Relaxed structures: MgCu2SnSe4

In MgCu2SnSe4, every Sn atom was replaced by Ge, Hf or Pb. Each began in the structure of MgCu2SnSe4, and the atoms and the lattice relaxed within its symmetry.

MgCu2SnSe4 (I-4), relaxed in PBEsol (VASP):
{"group": "I-4", "cell": {"a": 5.724, "c": 11.543}, "sites": [["Cu", "2a", 0, 0, 0], ["Cu", "2d", 0, 0.5, 0.75], ["Mg", "2b", 0, 0, 0.5], ["Se", "8g", 0.2219, 0.2508, 0.8764], ["Sn", "2c", 0, 0.5, 0.25]]}

MgCu2GeSe4 (I-4), relaxed in r2SCAN (VASP):
{"group": "I-4", "cell": {"a": 5.646, "c": 11.354}, "sites": [["Cu", "2a", 0, 0, 0], ["Cu", "2d", 0, 0.5, 0.75], ["Ge", "2c", 0, 0.5, 0.25], ["Mg", "2b", 0, 0, 0.5], ["Se", "8g", 0.2363, 0.7597, 0.1293]]}

MgCu2GeSe4 (I-4), relaxed in PBEsol (VASP):
{"group": "I-4", "cell": {"a": 5.613, "c": 11.339}, "sites": [["Cu", "2a", 0, 0, 0], ["Cu", "2d", 0, 0.5, 0.75], ["Ge", "2c", 0, 0.5, 0.25], ["Mg", "2b", 0, 0, 0.5], ["Se", "8g", 0.2353, 0.237, 0.8707]]}

MgCu2HfSe4 (I-4), relaxed in PBEsol (VASP):
{"group": "I-4", "cell": {"a": 5.686, "c": 11.534}, "sites": [["Cu", "2a", 0, 0, 0], ["Cu", "2d", 0, 0.5, 0.75], ["Hf", "2c", 0, 0.5, 0.25], ["Mg", "2b", 0, 0, 0.5], ["Se", "8g", 0.2295, 0.2458, 0.8737]]}

MgCu2PbSe4 (I-4), relaxed in PBEsol (VASP):
{"group": "I-4", "cell": {"a": 5.794, "c": 11.642}, "sites": [["Cu", "2a", 0, 0, 0], ["Cu", "2d", 0, 0.5, 0.75], ["Mg", "2b", 0, 0, 0.5], ["Pb", "2c", 0, 0.5, 0.25], ["Se", "8g", 0.2094, 0.2618, 0.8808]]}

MgCu2GeSe4 (I-4), held on the lattice of MgCu2SnSe4, relaxed in r2SCAN (VASP):
{"group": "I-4", "cell": {"a": 5.754, "c": 11.593}, "sites": [["Cu", "2a", 0, 0, 0], ["Cu", "2d", 0, 0.5, 0.75], ["Ge", "2c", 0, 0.5, 0.25], ["Mg", "2b", 0, 0, 0.5], ["Se", "8g", 0.235, 0.7586, 0.1297]]}

MgCu2GeSe4 (I-4), held on the lattice of MgCu2SnSe4, relaxed in PBEsol (VASP):
{"group": "I-4", "cell": {"a": 5.724, "c": 11.543}, "sites": [["Cu", "2a", 0, 0, 0], ["Cu", "2d", 0, 0.5, 0.75], ["Ge", "2c", 0, 0.5, 0.25], ["Mg", "2b", 0, 0, 0.5], ["Se", "8g", 0.2356, 0.2357, 0.8704]]}
